Crystal record: In2GaSe2S (P3m1)

The starting structure is that of InSe (R3m), with 1/3 of the Se replaced by S and 1/3 of the In replaced by Ga in one ordered arrangement.

How was it computed?
r2SCAN+D3(BJ): meta-GGA DFT (VASP), gave the structure
HSE06+D3(BJ): hybrid DFT (VASP), at the r2SCAN+D3(BJ) geometry
rev-vdW-DF2: plane-wave DFT (VASP), relaxed for itself

Computing times, on virtual CPUs of a shared AMD EPYC server
Method | k-points | One run
r2SCAN+D3(BJ) (VASP) | 8×8×1 | not given
r2SCAN+D3(BJ) (GPAW) | 8×8×1 | 8.7 min on 8 CPUs
rev-vdW-DF2 (VASP) | 8×8×1 | not given
TASK (GPAW) | 8×8×1 | 5.7 min on 4 CPUs
r2SCAN+D4 (VASP) | 8×8×1 | not given
r2SCAN0 (VASP) | 4×4×1 | not given
HSE06+D3(BJ) (VASP) | 4×4×1 | not given
One run is the wall time to compute the 12-atom cell from scratch, at fixed geometry with those k-points, plus any analysis of its bands, orbitals and charges, which differs between methods. Semilocal runs correct the energies, forces and stresses of HSE06+D3(BJ) (VASP) for a coarse k-mesh, and a single run's time leaves them out.

The formation energy's elemental references include the S8 molecule. The HSE06+D3(BJ) k-mesh is coarse, which can put its gap about 0.05 eV off.

Where are the atoms?
The crystal is trigonal (P3m1). Its primitive cell in extended XYZ format, in Å:
12
Lattice="3.3582 0 -1.9389 -3.3582 0 -1.9389 0 24.629 0" pbc="T T T"
S 0 15.297 0
S 1.119 4.02 -1.939
Ga 1.119 8.239 -1.939
Ga -1.119 19.073 -1.939
Se 0 20.182 0
Se 1.119 23.356 -1.939
Se -1.119 7.13 -1.939
Se -1.119 12.191 -1.939
In 0 2.857 0
In 0 0.072 0
In 1.119 10.851 -1.939
In -1.119 16.455 -1.939

What is known of its stability?
At 0 K, the machine-learned potential SevenNet-l3i5+D3(BJ) finds no imaginary vibration in a supercell of 48 atoms.

What does the calculation predict?
Method | Band gap (eV) | Formation energy (eV/atom) | Volume per atom (Å³) | Bulk modulus (GPa)
r2SCAN+D3(BJ) | 0.98 | −0.678 | 26.73 | n/a
HSE06+D3(BJ) | 1.37 | n/a | n/a | n/a
rev-vdW-DF2 | 0.32 | −0.533 | 27.05 | 28

In r2SCAN+D3(BJ) the gap is direct; the valence edge is mainly Se p and S p. r2SCAN0 typically makes a semiconductor's gap 0.7 eV too wide. The hybrid r2SCAN0 in the program VASP disagrees on the band gap, giving 2.18 eV.